Relaxed structures: PbTiBr6

A uniaxial stress strained a sheet of PbTiBr6 along a shortest lattice vector. Positive strain is tensile. The atoms and the rest of the lattice relaxed, so that the only stress is the imposed one.

A sheet of PbTiBr6, relaxed in LDA (VASP):
8
Lattice="6.882 0 0 -3.441 5.96 0 0 0 15.9691" pbc="T T F"
Br -0.926 2.19 6.49
Br 2.008 4.063 6.49
Br -1.082 5.667 6.49
Pb 3.441 1.987 7.957
Ti 0 3.973 7.957
Br 0.926 2.19 9.425
Br -2.008 4.063 9.425
Br 1.082 5.667 9.425

A sheet of PbTiBr6, +0.8% uniaxial strain along a shortest lattice vector, relaxed in LDA (VASP):
8
Lattice="6.9353 0 0 -3.4677 5.9259 0 0 0 15.9691" pbc="T T F"
Br -0.941 2.164 6.498
Br 2.001 4.041 6.482
Br -1.084 5.641 6.491
Pb 3.468 1.992 7.957
Ti 0 3.944 7.957
Br 0.941 2.164 9.416
Br -2.001 4.041 9.433
Br 1.084 5.641 9.424

A sheet of PbTiBr6, +1.6% uniaxial strain along a shortest lattice vector, relaxed in LDA (VASP):
8
Lattice="6.9904 0 0 -3.4952 5.8921 0 0 0 15.9691" pbc="T T F"
Br -0.957 2.139 6.507
Br 1.993 4.018 6.472
Br -1.086 5.617 6.493
Pb 3.495 1.998 7.957
Ti 0 3.915 7.957
Br 0.957 2.139 9.408
Br -1.993 4.018 9.443
Br 1.086 5.617 9.422

A sheet of PbTiBr6, +3.2% uniaxial strain along a shortest lattice vector, relaxed in LDA (VASP):
8
Lattice="7.1004 0 0 -3.5502 5.8231 0 0 0 15.9691" pbc="T T F"
Br -0.991 2.09 6.525
Br 1.974 3.968 6.451
Br -1.091 5.567 6.499
Pb 3.55 2.011 7.957
Ti 0 3.855 7.957
Br 0.991 2.09 9.39
Br 1.091 5.567 9.416
Br -1.974 3.968 9.463

A sheet of PbTiBr6, +3.2% uniaxial strain along a shortest lattice vector, other dimensions held, relaxed in LDA (VASP):
8
Lattice="7.1004 0 0 -3.5502 5.9585 0 0 0 15.9691" pbc="T T F"
Br -0.994 2.193 6.517
Br 1.998 4.029 6.477
Br -1.061 5.684 6.5
Pb 3.55 2.024 7.957
Ti 0 3.956 7.957
Br 0.994 2.193 9.398
Br -1.998 4.029 9.438
Br 1.061 5.684 9.415
